Relaxed structures: ZnAlAsS

Films of ZnAlAsS with (11-20) faces were cut to different thicknesses. Each has the bulk's composition, and bare surfaces. Indices refer to the conventional cell of the ordered crystal (R3m). The in-plane lattice was held at the bulk's, and all atoms relaxed.

ZnAlAsS (R3m), relaxed in HSE06:
{"group": "R3m", "cell": {"a": 3.945, "c": 19.141}, "sites": [["Al", "3a", 0, 0, 0.4968], ["As", "3a", 0, 0, 0.8727], ["S", "3a", 0, 0, 0.3763], ["Zn", "3a", 0, 0, 0.9999]]}

The (11-20) surface of ZnAlAsS (R3m), 3.9 Å film, relaxed in HSE06:
8
Lattice="6.7747 0.0016 0 -2.2989 6.4348 0 0 0 14.9594" pbc="T T F"
As 1.002 4.164 6.168
S 5.414 0.92 6.498
Zn -0.925 3.12 7.147
Al 1.268 6.304 7.229
Al 2.418 3.087 7.73
Zn -2.075 6.337 7.813
S 4.264 4.137 8.461
As 2.152 0.947 8.792

The (11-20) surface of ZnAlAsS (R3m), 3.9 Å film, relaxed in PBEsol:
8
Lattice="6.7249 0.0001 0 -2.2835 6.3916 0 0 0 14.9594" pbc="T T F"
As 0.98 4.129 6.14
S 5.384 0.926 6.504
Zn -0.915 3.104 7.159
Al 1.256 6.249 7.249
Al 2.398 3.053 7.71
Zn -2.056 6.3 7.8
S 4.242 4.122 8.455
As 2.122 0.933 8.82

The (11-20) surface of ZnAlAsS (R3m), 3.9 Å film, relaxed in r2SCAN:
8
Lattice="6.749 0.0006 0 -2.2912 6.4132 0 0 0 14.9594" pbc="T T F"
As 0.989 4.146 6.17
S 5.401 0.92 6.506
Zn -0.919 3.11 7.149
Al 1.26 6.282 7.23
Al 2.405 3.075 7.73
Zn -2.064 6.316 7.811
S 4.256 4.126 8.453
As 2.135 0.94 8.79

The (11-20) surface of ZnAlAsS (R3m), 5.9 Å film, relaxed in HSE06:
12
Lattice="6.7747 0.0016 0 -2.2989 6.4348 0 0 0 16.9188" pbc="T T F"
As 1.23 3.992 6.214
S 5.505 0.862 6.479
Zn -0.922 3.148 6.879
Al 1.262 6.279 6.865
Zn 6.608 0.058 8.459
As 2.11 0.946 8.459
Al 2.124 3.425 8.459
S 4.359 4.101 8.459
Zn -0.922 3.148 10.04
Al 1.262 6.279 10.054
S 5.505 0.862 10.44
As 1.23 3.992 10.705

The (11-20) surface of ZnAlAsS (R3m), 5.9 Å film, relaxed in PBEsol:
12
Lattice="6.7249 0.0001 0 -2.2835 6.3916 0 0 0 16.9188" pbc="T T F"
As 1.222 3.945 6.2
S 5.48 0.864 6.49
Zn -0.895 3.121 6.933
Al 1.245 6.229 6.882
Zn 6.53 0.064 8.459
As 2.062 0.943 8.459
Al 2.094 3.418 8.459
S 4.333 4.089 8.459
Zn -0.895 3.121 9.985
Al 1.245 6.229 10.036
S 5.48 0.864 10.428
As 1.222 3.945 10.719

The (11-20) surface of ZnAlAsS (R3m), 5.9 Å film, relaxed in r2SCAN:
12
Lattice="6.749 0.0006 0 -2.2912 6.4132 0 0 0 16.9188" pbc="T T F"
As 1.215 3.971 6.216
S 5.491 0.865 6.488
Zn -0.911 3.136 6.905
Al 1.253 6.256 6.861
Zn 6.583 0.064 8.459
As 2.097 0.936 8.459
Al 2.113 3.409 8.459
S 4.344 4.094 8.459
Zn -0.911 3.136 10.014
Al 1.253 6.256 10.058
S 5.491 0.865 10.431
As 1.215 3.971 10.703

The (11-20) surface of ZnAlAsS (R3m), 7.8 Å film, relaxed in HSE06:
16
Lattice="6.7747 0.0016 0 -2.2989 6.4348 0 0 0 18.8782" pbc="T T F"
As 1.202 4.006 6.135
S 5.534 0.851 6.508
Zn -0.883 3.132 6.968
Al 1.32 6.236 6.972
Al 2.179 3.341 8.27
Zn 6.685 0.038 8.388
As 2.185 0.904 8.54
S 4.369 4.075 8.485
As 1.036 4.121 10.338
S 5.518 0.858 10.394
Zn 5.535 3.256 10.49
Al 3.328 0.124 10.608
Al 2.469 3.018 11.906
Zn -2.032 6.35 11.911
S 4.385 4.069 12.37
As 2.352 0.788 12.743

The (11-20) surface of ZnAlAsS (R3m), 7.8 Å film, relaxed in PBEsol:
16
Lattice="6.7249 0.0001 0 -2.2835 6.3916 0 0 0 18.8782" pbc="T T F"
As 1.185 3.967 6.111
S 5.514 0.853 6.544
Zn -0.852 3.109 7.023
Al 1.31 6.18 7.01
Al 2.152 3.323 8.254
Zn 6.618 0.039 8.419
S 4.344 4.058 8.488
As 2.148 0.897 8.564
As 1.006 4.093 10.315
S 5.485 0.862 10.39
Zn 5.476 3.235 10.459
Al 3.294 0.127 10.625
Al 2.452 2.984 11.868
Zn -1.994 6.304 11.855
S 4.372 4.048 12.334
As 2.327 0.772 12.767

The (11-20) surface of ZnAlAsS (R3m), 7.8 Å film, relaxed in r2SCAN:
16
Lattice="6.749 0.0006 0 -2.2912 6.4132 0 0 0 18.8782" pbc="T T F"
As 1.188 3.985 6.141
S 5.523 0.853 6.524
Zn -0.873 3.121 6.99
Al 1.311 6.215 6.965
Al 2.166 3.326 8.273
Zn 6.66 0.042 8.401
As 2.172 0.894 8.536
S 4.355 4.066 8.487
As 1.027 4.101 10.343
S 5.501 0.859 10.392
Zn 5.515 3.248 10.477
Al 3.311 0.12 10.605
Al 2.456 3.008 11.914
Zn -2.019 6.328 11.888
S 4.378 4.06 12.354
As 2.333 0.779 12.737

The (11-20) surface of ZnAlAsS (R3m), 9.8 Å film, relaxed in HSE06:
20
Lattice="6.7747 0.0016 0 -2.2989 6.4348 0 0 0 20.8376" pbc="T T F"
As 1.247 3.972 6.164
S 5.556 0.837 6.514
Al 1.335 6.223 6.919
Zn -0.855 3.117 6.96
Al 2.203 3.339 8.327
Zn 6.675 0.032 8.435
As 2.171 0.898 8.44
S 4.399 4.069 8.485
Al 3.344 0.079 10.419
S 5.524 0.844 10.419
Zn 5.571 3.272 10.419
As 1.115 4.074 10.419
Zn 6.675 0.032 12.403
As 2.171 0.898 12.398
S 4.399 4.069 12.353
Al 2.203 3.339 12.511
Zn -0.855 3.117 13.877
Al 1.335 6.223 13.919
S 5.556 0.837 14.323
As 1.247 3.972 14.674

The (11-20) surface of ZnAlAsS (R3m), 9.8 Å film, relaxed in PBEsol:
20
Lattice="6.7249 0.0001 0 -2.2835 6.3916 0 0 0 20.8376" pbc="T T F"
As 1.236 3.926 6.155
S 5.535 0.84 6.554
Zn -0.823 3.093 7.032
Al 1.324 6.167 6.953
Al 2.182 3.322 8.328
As 2.128 0.891 8.448
Zn 6.606 0.031 8.464
S 4.379 4.053 8.509
Al 3.307 0.083 10.419
S 5.491 0.849 10.419
Zn 5.526 3.247 10.419
As 1.097 4.041 10.419
S 4.379 4.053 12.329
Zn 6.606 0.031 12.373
As 2.128 0.891 12.389
Al 2.182 3.322 12.509
Zn -0.823 3.093 13.805
Al 1.324 6.167 13.885
S 5.535 0.84 14.284
As 1.236 3.926 14.682

The (11-20) surface of ZnAlAsS (R3m), 9.8 Å film, relaxed in r2SCAN:
20
Lattice="6.749 0.0006 0 -2.2912 6.4132 0 0 0 20.8376" pbc="T T F"
As 1.231 3.953 6.171
S 5.543 0.84 6.535
Al 1.325 6.201 6.917
Zn -0.845 3.106 6.991
Al 2.192 3.323 8.33
Zn 6.651 0.034 8.448
As 2.157 0.89 8.441
S 4.386 4.06 8.496
Al 3.326 0.077 10.419
S 5.508 0.845 10.419
Zn 5.554 3.261 10.419
As 1.106 4.056 10.419
S 4.386 4.06 12.342
Zn 6.651 0.034 12.389
As 2.157 0.89 12.396
Al 2.192 3.323 12.507
Zn -0.845 3.106 13.847
Al 1.325 6.201 13.92
S 5.543 0.84 14.303
As 1.231 3.953 14.667
